Relaxed structures: InSnSb

In InSnSb, every Sn atom was replaced by Mg, Ge, Cd or Pb. Each began in the structure of InSnSb, and the atoms and the lattice relaxed within its symmetry.

InSnSb (R3m), relaxed in PBEsol (VASP):
{"group": "R3m", "cell": {"a": 4.232, "c": 33.302}, "sites": [["In", "3a", 0, 0, 0.0011], ["In", "3a", 0, 0, 0.8358], ["Sb", "3a", 0, 0, 0.447], ["Sb", "3a", 0, 0, 0.6114], ["Sn", "3a", 0, 0, 0.2278], ["Sn", "3a", 0, 0, 0.7281]]}

InSnSb (R3m), relaxed in SOGGA (VASP):
{"group": "R3m", "cell": {"a": 4.182, "c": 33.291}, "sites": [["In", "3a", 0, 0, 0.0012], ["In", "3a", 0, 0, 0.8358], ["Sb", "3a", 0, 0, 0.4472], ["Sb", "3a", 0, 0, 0.6117], ["Sn", "3a", 0, 0, 0.2274], ["Sn", "3a", 0, 0, 0.7277]]}

InMgSb (R3m), relaxed in PBEsol (VASP):
{"group": "R3m", "cell": {"a": 4.439, "c": 28.386}, "sites": [["In", "3a", 0, 0, 0.003], ["In", "3a", 0, 0, 0.8338], ["Mg", "3a", 0, 0, 0.231], ["Mg", "3a", 0, 0, 0.7257], ["Sb", "3a", 0, 0, 0.4421], ["Sb", "3a", 0, 0, 0.6155]]}

InMgSb (R3m), relaxed in SOGGA (VASP):
{"group": "R3m", "cell": {"a": 4.415, "c": 28.243}, "sites": [["In", "3a", 0, 0, 0.166], ["In", "3a", 0, 0, 0.997], ["Mg", "3a", 0, 0, 0.2744], ["Mg", "3a", 0, 0, 0.7698], ["Sb", "3a", 0, 0, 0.3845], ["Sb", "3a", 0, 0, 0.5572]]}

InGeSb (R3m), relaxed in r2SCAN (VASP):
{"group": "R3m", "cell": {"a": 4.05, "c": 33.449}, "sites": [["Ge", "3a", 0, 0, 0.2291], ["Ge", "3a", 0, 0, 0.7298], ["In", "3a", 0, 0, 0.0055], ["In", "3a", 0, 0, 0.8399], ["Sb", "3a", 0, 0, 0.4408], ["Sb", "3a", 0, 0, 0.6059]]}

InGeSb (R3m), relaxed in PBEsol (VASP):
{"group": "R3m", "cell": {"a": 4.004, "c": 33.04}, "sites": [["Ge", "3a", 0, 0, 0.2285], ["Ge", "3a", 0, 0, 0.729], ["In", "3a", 0, 0, 0.0054], ["In", "3a", 0, 0, 0.8398], ["Sb", "3a", 0, 0, 0.4415], ["Sb", "3a", 0, 0, 0.6068]]}

InGeSb (R3m), relaxed in SOGGA (VASP):
{"group": "R3m", "cell": {"a": 3.968, "c": 32.832}, "sites": [["Ge", "3a", 0, 0, 0.2282], ["Ge", "3a", 0, 0, 0.7285], ["In", "3a", 0, 0, 0.0055], ["In", "3a", 0, 0, 0.8399], ["Sb", "3a", 0, 0, 0.4419], ["Sb", "3a", 0, 0, 0.6071]]}

InCdSb (R3m), relaxed in PBEsol (VASP):
{"group": "R3m", "cell": {"a": 4.521, "c": 27.583}, "sites": [["Cd", "3a", 0, 0, 0.2738], ["Cd", "3a", 0, 0, 0.7722], ["In", "3a", 0, 0, 0.1611], ["In", "3a", 0, 0, 0.9965], ["Sb", "3a", 0, 0, 0.3867], ["Sb", "3a", 0, 0, 0.5585]]}

InCdSb (R3m), relaxed in SOGGA (VASP):
{"group": "R3m", "cell": {"a": 4.507, "c": 27.179}, "sites": [["Cd", "3a", 0, 0, 0.2273], ["Cd", "3a", 0, 0, 0.726], ["In", "3a", 0, 0, 0.0039], ["In", "3a", 0, 0, 0.8396], ["Sb", "3a", 0, 0, 0.4418], ["Sb", "3a", 0, 0, 0.6126]]}

InPbSb (R3m), relaxed in PBEsol (VASP):
{"group": "R3m", "cell": {"a": 4.388, "c": 32.882}, "sites": [["In", "3a", 0, 0, 0.0031], ["In", "3a", 0, 0, 0.1669], ["Pb", "3a", 0, 0, 0.273], ["Pb", "3a", 0, 0, 0.7729], ["Sb", "3a", 0, 0, 0.3848], ["Sb", "3a", 0, 0, 0.5482]]}

InPbSb (R3m), relaxed in SOGGA (VASP):
{"group": "R3m", "cell": {"a": 4.341, "c": 32.858}, "sites": [["In", "3a", 0, 0, 0.0028], ["In", "3a", 0, 0, 0.1669], ["Pb", "3a", 0, 0, 0.2734], ["Pb", "3a", 0, 0, 0.7734], ["Sb", "3a", 0, 0, 0.3846], ["Sb", "3a", 0, 0, 0.5479]]}

InPbSb (R3m), held on the lattice of InSnSb, relaxed in r2SCAN (VASP):
{"group": "R3m", "cell": {"a": 4.287, "c": 33.735}, "sites": [["In", "3a", 0, 0, 0.8326], ["In", "3a", 0, 0, 0.9972], ["Pb", "3a", 0, 0, 0.2272], ["Pb", "3a", 0, 0, 0.7273], ["Sb", "3a", 0, 0, 0.4514], ["Sb", "3a", 0, 0, 0.6155]]}

InPbSb (R3m), held on the lattice of InSnSb, relaxed in PBEsol (VASP):
{"group": "R3m", "cell": {"a": 4.232, "c": 33.304}, "sites": [["In", "3a", 0, 0, 0.0018], ["In", "3a", 0, 0, 0.1668], ["Pb", "3a", 0, 0, 0.2735], ["Pb", "3a", 0, 0, 0.7735], ["Sb", "3a", 0, 0, 0.3846], ["Sb", "3a", 0, 0, 0.5487]]}

InPbSb (R3m), held on the lattice of InSnSb, relaxed in SOGGA (VASP):
{"group": "R3m", "cell": {"a": 4.181, "c": 33.302}, "sites": [["In", "3a", 0, 0, 0.0015], ["In", "3a", 0, 0, 0.1666], ["Pb", "3a", 0, 0, 0.2739], ["Pb", "3a", 0, 0, 0.7738], ["Sb", "3a", 0, 0, 0.3844], ["Sb", "3a", 0, 0, 0.5487]]}
